Relaxed structures: RuMo2Si6

Hydrostatic pressure was applied to RuMo2Si6. The atoms and the lattice relaxed at each pressure.

RuMo2Si6 (P-3m1), at 1.5 GPa, relaxed in r2SCAN (VASP):
{"group": "P-3m1", "cell": {"a": 3.647, "c": 11.857}, "sites": [["Mo", "2d", "1/3", "2/3", 0.3281], ["Ru", "1a", 0, 0, 0], ["Si", "2c", 0, 0, 0.2054], ["Si", "2d", "1/3", "2/3", 0.1013], ["Si", "2d", "1/3", "2/3", 0.549]]}

RuMo2Si6 (P-3m1), at 1.5 GPa, relaxed in PBEsol (VASP):
{"group": "P-3m1", "cell": {"a": 3.635, "c": 11.815}, "sites": [["Mo", "2d", "1/3", "2/3", 0.3281], ["Ru", "1a", 0, 0, 0], ["Si", "2c", 0, 0, 0.207], ["Si", "2d", "1/3", "2/3", 0.1004], ["Si", "2d", "1/3", "2/3", 0.5502]]}

RuMo2Si6 (P-3m1), at 3 GPa, relaxed in r2SCAN (VASP):
{"group": "P-3m1", "cell": {"a": 3.635, "c": 11.839}, "sites": [["Mo", "2d", "1/3", "2/3", 0.3281], ["Ru", "1a", 0, 0, 0], ["Si", "2c", 0, 0, 0.2054], ["Si", "2d", "1/3", "2/3", 0.1015], ["Si", "2d", "1/3", "2/3", 0.549]]}

RuMo2Si6 (P-3m1), at 3 GPa, relaxed in PBEsol (VASP):
{"group": "P-3m1", "cell": {"a": 3.623, "c": 11.798}, "sites": [["Mo", "2d", "1/3", "2/3", 0.3281], ["Ru", "1a", 0, 0, 0], ["Si", "2c", 0, 0, 0.2071], ["Si", "2d", "1/3", "2/3", 0.1006], ["Si", "2d", "1/3", "2/3", 0.5501]]}

RuMo2Si6 (P-3m1), at 6 GPa, relaxed in r2SCAN (VASP):
{"group": "P-3m1", "cell": {"a": 3.612, "c": 11.805}, "sites": [["Mo", "2d", "1/3", "2/3", 0.3281], ["Ru", "1a", 0, 0, 0], ["Si", "2c", 0, 0, 0.2056], ["Si", "2d", "1/3", "2/3", 0.1018], ["Si", "2d", "1/3", "2/3", 0.549]]}

RuMo2Si6 (P-3m1), at 6 GPa, relaxed in PBEsol (VASP):
{"group": "P-3m1", "cell": {"a": 3.599, "c": 11.766}, "sites": [["Mo", "2d", "1/3", "2/3", 0.3282], ["Ru", "1a", 0, 0, 0], ["Si", "2c", 0, 0, 0.2071], ["Si", "2d", "1/3", "2/3", 0.101], ["Si", "2d", "1/3", "2/3", 0.5501]]}
